Relaxed structures: LiGaMo2O8

Biaxial strain was applied to LiGaMo2O8 in the (010) plane. Positive strain is tensile. The atoms and the rest of the lattice relaxed, so that the only stress is the imposed one.

LiGaMo2O8 (P-1), relaxed in r2SCAN (doubtful: two programs disagree under PBEsol):
{"group": "P-1", "cell": {"a": 6.718, "b": 7.089, "c": 7.309, "alpha": 91.02, "beta": 110.5, "gamma": 105.16}, "sites": [["Ga", "2i", 0.4046, 0.0998, 0.32], ["Li", "2i", 0.2292, 0.552, 0.7496], ["Mo", "2i", 0.1774, 0.0333, 0.7843], ["Mo", "2i", 0.3313, 0.5755, 0.2872], ["O", "2i", 0.0913, 0.4821, 0.33], ["O", "2i", 0.1145, 0.0518, 0.3466], ["O", "2i", 0.2411, 0.0393, 0.0405], ["O", "2i", 0.2521, 0.5752, 0.0381], ["O", "2i", 0.281, 0.2729, 0.7414], ["O", "2i", 0.312, 0.8678, 0.7252], ["O", "2i", 0.422, 0.8414, 0.3888], ["O", "2i", 0.4812, 0.3838, 0.3461]]}

LiGaMo2O8 (P-1), -1.2% biaxial strain in the (010) plane, relaxed in r2SCAN (doubtful: two programs disagree under PBEsol):
{"group": "P-1", "cell": {"a": 6.64, "b": 7.151, "c": 7.195, "alpha": 90.7, "beta": 110.52, "gamma": 104.93}, "sites": [["Ga", "2i", 0.4025, 0.1008, 0.3205], ["Li", "2i", 0.2313, 0.5544, 0.7461], ["Mo", "2i", 0.1796, 0.0392, 0.779], ["Mo", "2i", 0.3326, 0.5777, 0.2898], ["O", "2i", 0.0909, 0.4854, 0.3347], ["O", "2i", 0.1146, 0.0487, 0.356], ["O", "2i", 0.2351, 0.0483, 0.0374], ["O", "2i", 0.252, 0.5756, 0.0365], ["O", "2i", 0.2848, 0.2772, 0.7354], ["O", "2i", 0.3168, 0.8703, 0.7311], ["O", "2i", 0.4169, 0.8424, 0.3862], ["O", "2i", 0.4793, 0.3818, 0.3491]]}

LiGaMo2O8 (P-1), -1.2% biaxial strain in the (010) plane, relaxed in PBEsol (doubtful: two programs disagree under PBEsol):
{"group": "P-1", "cell": {"a": 6.639, "b": 7.106, "c": 7.204, "alpha": 90.48, "beta": 105.11, "gamma": 110.33}, "sites": [["Ga", "2i", 0.3994, 0.3198, 0.1002], ["Li", "2i", 0.2304, 0.7429, 0.5551], ["Mo", "2i", 0.1819, 0.7728, 0.0439], ["Mo", "2i", 0.3362, 0.2936, 0.579], ["O", "2i", 0.0918, 0.3365, 0.4863], ["O", "2i", 0.1133, 0.362, 0.0443], ["O", "2i", 0.2317, 0.0332, 0.0574], ["O", "2i", 0.2574, 0.0367, 0.5736], ["O", "2i", 0.2899, 0.7277, 0.2807], ["O", "2i", 0.3202, 0.735, 0.8731], ["O", "2i", 0.4122, 0.3842, 0.8429], ["O", "2i", 0.4782, 0.3548, 0.3795]]}

LiGaMo2O8 (P-1), -2.4% biaxial strain in the (010) plane, relaxed in r2SCAN (doubtful: two programs disagree under PBEsol):
{"group": "P-1", "cell": {"a": 6.559, "b": 7.107, "c": 7.202, "alpha": 90.45, "beta": 104.53, "gamma": 110.51}, "sites": [["Ga", "2i", 0.4013, 0.3205, 0.1021], ["Li", "2i", 0.2333, 0.7436, 0.5567], ["Mo", "2i", 0.1812, 0.7744, 0.0447], ["Mo", "2i", 0.3339, 0.2911, 0.5805], ["O", "2i", 0.0904, 0.3375, 0.4899], ["O", "2i", 0.1151, 0.3632, 0.0465], ["O", "2i", 0.2304, 0.0342, 0.0574], ["O", "2i", 0.2528, 0.0348, 0.5779], ["O", "2i", 0.286, 0.7296, 0.2812], ["O", "2i", 0.3207, 0.7368, 0.8726], ["O", "2i", 0.4138, 0.3841, 0.8436], ["O", "2i", 0.4774, 0.3507, 0.3804]]}

LiGaMo2O8 (P-1), -2.4% biaxial strain in the (010) plane, relaxed in PBEsol (doubtful: two programs disagree under PBEsol):
{"group": "P-1", "cell": {"a": 6.559, "b": 7.02, "c": 7.252, "alpha": 90.41, "beta": 104.63, "gamma": 110.33}, "sites": [["Ga", "2i", 0.3986, 0.3195, 0.1014], ["Li", "2i", 0.2322, 0.7394, 0.5566], ["Mo", "2i", 0.1827, 0.7679, 0.0492], ["Mo", "2i", 0.337, 0.2939, 0.5813], ["O", "2i", 0.0911, 0.3388, 0.4908], ["O", "2i", 0.1148, 0.3695, 0.0425], ["O", "2i", 0.2266, 0.0296, 0.0659], ["O", "2i", 0.2575, 0.0339, 0.5753], ["O", "2i", 0.2902, 0.723, 0.2848], ["O", "2i", 0.3239, 0.7406, 0.8757], ["O", "2i", 0.4097, 0.382, 0.8438], ["O", "2i", 0.4763, 0.3551, 0.3783]]}

LiGaMo2O8 (P-1), -3.6% biaxial strain in the (010) plane, relaxed in r2SCAN (doubtful: two programs disagree under PBEsol):
{"group": "P-1", "cell": {"a": 6.478, "b": 7.02, "c": 7.254, "alpha": 90.3, "beta": 103.96, "gamma": 110.51}, "sites": [["Ga", "2i", 0.4003, 0.3202, 0.1036], ["Li", "2i", 0.2347, 0.7405, 0.5587], ["Mo", "2i", 0.1823, 0.7697, 0.0508], ["Mo", "2i", 0.3356, 0.2919, 0.5835], ["O", "2i", 0.0903, 0.3396, 0.4958], ["O", "2i", 0.1159, 0.3697, 0.0444], ["O", "2i", 0.2255, 0.0307, 0.0678], ["O", "2i", 0.2544, 0.0324, 0.5808], ["O", "2i", 0.2855, 0.7234, 0.2855], ["O", "2i", 0.3247, 0.7431, 0.8757], ["O", "2i", 0.4118, 0.3819, 0.845], ["O", "2i", 0.4754, 0.3518, 0.3792]]}

LiGaMo2O8 (P-1), -3.6% biaxial strain in the (010) plane, relaxed in PBEsol (doubtful: two programs disagree under PBEsol):
{"group": "P-1", "cell": {"a": 6.478, "b": 6.933, "c": 7.302, "alpha": 90.28, "beta": 103.99, "gamma": 110.33}, "sites": [["Ga", "2i", 0.3981, 0.3189, 0.1032], ["Li", "2i", 0.2327, 0.7349, 0.558], ["Mo", "2i", 0.1833, 0.7628, 0.0543], ["Mo", "2i", 0.3388, 0.2937, 0.5847], ["O", "2i", 0.0916, 0.3408, 0.4976], ["O", "2i", 0.1165, 0.3759, 0.0413], ["O", "2i", 0.2218, 0.026, 0.0742], ["O", "2i", 0.2589, 0.0307, 0.579], ["O", "2i", 0.2885, 0.7177, 0.2887], ["O", "2i", 0.327, 0.7463, 0.8782], ["O", "2i", 0.4091, 0.3799, 0.8453], ["O", "2i", 0.4742, 0.3548, 0.3776]]}

LiGaMo2O8 (P-1), -3.6% biaxial strain in the (010) plane, other dimensions held, relaxed in r2SCAN (doubtful: two programs disagree under PBEsol):
{"group": "P-1", "cell": {"a": 6.478, "b": 7.02, "c": 7.076, "alpha": 91.0, "beta": 104.71, "gamma": 110.51}, "sites": [["Ga", "2i", 0.398, 0.3185, 0.1005], ["Li", "2i", 0.2355, 0.7402, 0.5593], ["Mo", "2i", 0.1814, 0.7701, 0.0479], ["Mo", "2i", 0.3284, 0.2876, 0.5752], ["O", "2i", 0.0868, 0.341, 0.4793], ["O", "2i", 0.1187, 0.3753, 0.0461], ["O", "2i", 0.2209, 0.0304, 0.0609], ["O", "2i", 0.2422, 0.0278, 0.5676], ["O", "2i", 0.2942, 0.7332, 0.2895], ["O", "2i", 0.3248, 0.743, 0.8717], ["O", "2i", 0.4077, 0.3801, 0.8421], ["O", "2i", 0.4798, 0.3514, 0.3787]]}

LiGaMo2O8 (P-1), -3.6% biaxial strain in the (010) plane, other dimensions held, relaxed in PBEsol (doubtful: two programs disagree under PBEsol):
{"group": "P-1", "cell": {"a": 6.478, "b": 6.933, "c": 7.134, "alpha": 90.71, "beta": 104.97, "gamma": 110.32}, "sites": [["Ga", "2i", 0.3958, 0.3169, 0.1001], ["Li", "2i", 0.2338, 0.7351, 0.559], ["Mo", "2i", 0.1828, 0.7629, 0.0512], ["Mo", "2i", 0.3315, 0.29, 0.5764], ["O", "2i", 0.0879, 0.3431, 0.4797], ["O", "2i", 0.1192, 0.3813, 0.043], ["O", "2i", 0.2175, 0.0253, 0.0678], ["O", "2i", 0.2455, 0.0265, 0.5652], ["O", "2i", 0.2984, 0.7269, 0.2924], ["O", "2i", 0.3268, 0.7466, 0.8736], ["O", "2i", 0.4035, 0.3777, 0.8423], ["O", "2i", 0.4784, 0.355, 0.3768]]}
